Crystal record: Mg4AgPb3 (P4/mmm)

Mg4AgPb3 was built from Mg4AgSn3 (P4/mmm) by replacing Sn by Pb.

r2SCAN: meta-GGA DFT (our DFT code), gave the structure
HSE06: hybrid DFT (our DFT code), relaxed for itself
PET-OMAD-S: machine-learned potential, relaxed for itself
MS0: meta-GGA DFT (VASP), relaxed for itself

Computing times, on virtual CPUs of a shared AMD EPYC server
Method | k-points | One run
r2SCAN (our DFT code) | 12×12×2 | 65 s on 1 CPU
r2SCAN (VASP) | 12×12×2 | not given
LAK (VASP) | 12×12×2 | not given
MS0 (VASP) | 12×12×2 | not given
HISS (our DFT code) | 10×10×2 | 67 s on 6 CPUs
HSE06 (our DFT code) | 10×10×2 | 69 s on 6 CPUs
PET-OMAD-S | n/a | under 1 s on 1 CPU
One run is the wall time to compute the 8-atom cell from scratch, at fixed geometry with those k-points, plus any analysis of its bands, orbitals and charges, which differs between methods.

r2SCAN: This metal's shear constants change too much with the k-mesh or smearing to give. HSE06 tends to make a metal's bands too wide and its moments too large, so a GGA is often nearer to measurement. MS0 is the first meta-GGA “made simple”. The density of states is a broadened average over interpolated bands, and can be 20% or more from the value at the Fermi level itself.

Property | r2SCAN | HSE06 | PET-OMAD-S | MS0
Formation energy (eV/atom) | −0.096 | −0.104 | −0.108 | −0.186
Volume per atom (Å³) | 23.75 | 23.96 | 23.43 | 23.30
Bulk modulus (GPa) | 47 | 45 | 43 | n/a
Density of states at E_F (states/eV per atom) | 0.35 | 0.37 | n/a | 0.35
Highest phonon at Γ (cm⁻¹) | n/a | 222 | 224 | n/a

It has no band gap in r2SCAN. It has none in HISS or HSE06 either.

At 0 K, PBEsol in our DFT code finds no imaginary vibration at the zone centre.

data_Mg4AgPb3
_symmetry_space_group_name_H-M 'P4/mmm'
_symmetry_Int_Tables_number 123
_cell_length_a 3.453
_cell_length_b 3.453
_cell_length_c 15.932
_cell_angle_alpha 90
_cell_angle_beta 90
_cell_angle_gamma 90
loop_
_atom_site_label
_atom_site_fract_x
_atom_site_fract_y
_atom_site_fract_z
Mg1 0 0 0.0962
Mg2 0 0 0.3657
Ag1 0.5 0.5 0
Pb1 0.5 0.5 0.5
Pb2 0.5 0.5 0.2317